Relaxed structures: ScInGa2O6

In ScInGa2O6, every Sc atom was replaced by Al, Lu or Bi. Each began in the structure of ScInGa2O6, and the atoms and the lattice relaxed within its symmetry.

LuInGa2O6 (P-3m1), held on the lattice of ScInGa2O6, relaxed in PBEsol (VASP):
{"group": "P-3m1", "cell": {"a": 3.311, "c": 11.883}, "sites": [["Ga", "2d", "1/3", "2/3", 0.2485], ["In", "1b", 0, 0, 0.5], ["Lu", "1a", 0, 0, 0], ["O", "2c", 0, 0, 0.2467], ["O", "2d", "1/3", "2/3", 0.0866], ["O", "2d", "1/3", "2/3", 0.4121]]}
